Relaxed structures: CoTeMoO6

Sheets with different numbers of (001) layers were taken from layered CoTeMoO6, stacked as in the bulk. Each sheet stands free in vacuum, and its atoms and in-plane lattice relaxed.

A sheet of CoTeMoO6 (P21212), 1 layer, spin-polarized, not the ground state, relaxed in r2SCAN+rVV10:
18
Lattice="5.2322 0 0 0 5.0129 0 0 0 20.6099" pbc="T T F"
O 1.11 1.725 6.563
O 4.122 3.288 6.563
Mo 0 2.506 7.595
Te 2.616 0 8.122
O 4.277 1.196 8.514
O 0.956 3.817 8.514
O 1.677 1.114 9.353
O 3.555 3.899 9.353
Co 0 0 10.079
Co 2.616 2.506 10.531
O 4.293 1.392 11.257
O 0.939 3.621 11.257
O 1.66 1.31 12.096
O 3.572 3.703 12.096
Te 0 2.506 12.488
Mo 2.616 0 13.015
O 3.726 0.781 14.047
O 1.506 4.232 14.047

A sheet of CoTeMoO6 (P21212), 1 layer, spin-polarized, not the ground state, relaxed in rVV10:
18
Lattice="5.3264 0 0 0 5.0549 0 0 0 20.6099" pbc="T T F"
O 1.136 1.728 6.486
O 4.19 3.327 6.486
Mo 0 2.527 7.518
Te 2.663 0 8.085
O 4.375 1.208 8.459
O 0.952 3.847 8.459
O 1.707 1.13 9.352
O 3.62 3.925 9.352
Co 0 0 10.069
Co 2.663 2.527 10.541
O 4.37 1.397 11.258
O 0.956 3.657 11.258
O 1.712 1.32 12.151
O 3.615 3.735 12.151
Te 0 2.527 12.525
Mo 2.663 0 13.092
O 3.8 0.8 14.124
O 1.527 4.255 14.124

A sheet of CoTeMoO6 (P21212), 2 layers, spin-polarized, not the ground state, relaxed in r2SCAN+rVV10:
36
Lattice="5.2215 0 0 0 5.0281 0 0 0 29.4661" pbc="T T F"
O 1.109 1.733 6.614
O 4.112 3.295 6.614
Mo 0 2.514 7.647
Te 2.611 0 8.167
O 4.265 1.202 8.564
O 0.956 3.826 8.564
O 1.67 1.115 9.397
O 3.551 3.913 9.397
Co 0 0 10.132
Co 2.611 2.514 10.569
O 4.279 1.4 11.306
O 0.942 3.628 11.306
O 1.657 1.299 12.128
O 3.564 3.729 12.128
Te 0 2.514 12.538
Mo 2.611 0 13.052
O 3.72 0.782 14.095
O 1.501 4.246 14.095
O 1.109 1.732 15.371
O 4.112 3.296 15.371
Mo 0 2.514 16.414
Te 2.611 0 16.928
O 4.268 1.215 17.338
O 0.954 3.813 17.338
O 1.668 1.114 18.16
O 3.553 3.914 18.16
Co 0 0 18.897
Co 2.611 2.514 19.334
O 4.281 1.399 20.069
O 0.941 3.629 20.069
O 1.654 1.312 20.902
O 3.567 3.716 20.902
Te 0 2.514 21.299
Mo 2.611 0 21.819
O 3.72 0.781 22.852
O 1.501 4.247 22.852

A sheet of CoTeMoO6 (P21212), 2 layers, spin-polarized, not the ground state, relaxed in rVV10:
36
Lattice="5.3154 0 0 0 5.0771 0 0 0 29.4661" pbc="T T F"
O 1.134 1.738 6.483
O 4.181 3.339 6.483
Mo 0 2.539 7.517
Te 2.658 0 8.074
O 4.361 1.217 8.456
O 0.954 3.86 8.456
O 1.699 1.132 9.339
O 3.616 3.945 9.339
Co 0 0 10.068
Co 2.658 2.539 10.521
O 4.355 1.406 11.253
O 0.96 3.671 11.253
O 1.706 1.31 12.115
O 3.609 3.767 12.115
Te 0 2.539 12.52
Mo 2.658 0 13.058
O 3.789 0.798 14.108
O 1.527 4.279 14.108
O 1.131 1.741 15.359
O 4.184 3.336 15.359
Mo 0 2.539 16.408
Te 2.658 0 16.946
O 4.364 1.228 17.351
O 0.951 3.849 17.351
O 1.697 1.132 18.213
O 3.618 3.945 18.213
Co 0 0 18.945
Co 2.658 2.539 19.398
O 4.357 1.407 20.127
O 0.959 3.67 20.127
O 1.704 1.322 21.01
O 3.612 3.755 21.01
Te 0 2.539 21.392
Mo 2.658 0 21.949
O 3.792 0.8 22.983
O 1.523 4.277 22.983
